Crystal record: RuIr8 (I4/mmm)

The starting structure is a calculated one from the Alexandria database (agm003268018).

Structure relaxed by r2SCAN in our DFT code. Also run on that structure: the hybrid HSE06 (our DFT code). Relaxed separately: PBEsol (our DFT code) and the machine-learned potential SevenNet-0.

Computing times, on virtual CPUs of a shared AMD EPYC server
Method | k-points | One run
r2SCAN (our DFT code) | 9×9×9 | 78 s on 1 CPU
r2SCAN (VASP) | 9×9×9 | not given
PBEsol (our DFT code) | 9×9×9 | 70 s on 1 CPU
HSE06 (our DFT code) | 9×9×9 | 64 s on 16 CPUs
HISS (our DFT code) | 9×9×9 | 50 s on 16 CPUs
SevenNet-0 | n/a | under 1 s on 1 CPU
One run is the wall time to compute the 9-atom cell from scratch, at fixed geometry with those k-points, plus any analysis of its bands, orbitals and charges, which differs between methods.

HSE06 tends to make a metal's bands too wide and its moments too large, so a GGA is often nearer to measurement. The density of states is a broadened average over interpolated bands, and can be 20% or more from the value at the Fermi level itself.

The crystal is tetragonal (I4/mmm). Its primitive cell in fractional coordinates:
a, b, c = 6.067, 6.067, 6.067 Å; α, β, γ = 95.74°, 95.74°, 143.13°
Ru 0 0 0
Ir 0.3352 0.3352 0.6704
Ir 0.6648 0.6648 0.3296
Ir 0.3352 0.6648 0
Ir 0.6648 0.3352 0
Ir 0 0.3319 0.3319
Ir 0 0.6681 0.6681
Ir 0.3319 0 0.3319
Ir 0.6681 0 0.6681

At 0 K, PBEsol finds no imaginary vibration at the zone centre, though SevenNet-0 finds a vibration that is very soft or unstable.

Formation energy (eV/atom): r2SCAN gives −0.018, PBEsol gives −0.017, SevenNet-0 gives −0.012
Volume per atom (Å³): r2SCAN gives 14.12, PBEsol gives 13.96, SevenNet-0 gives 14.50
Bulk modulus (GPa): PBEsol gives 385, SevenNet-0 gives 311
Density of states at E_F (states/eV per atom): r2SCAN gives 0.80, HSE06 gives 0.62, PBEsol gives 0.83
Shear modulus (GPa): PBEsol gives 249, SevenNet-0 gives 64
Debye temperature from elasticity (K): PBEsol gives 464, SevenNet-0 gives 243
Highest phonon at Γ (cm⁻¹): PBEsol gives 214, SevenNet-0 gives 153

It has no band gap in r2SCAN, and the states at the Fermi level are mainly Ir d. It has none in HSE06 or HISS either.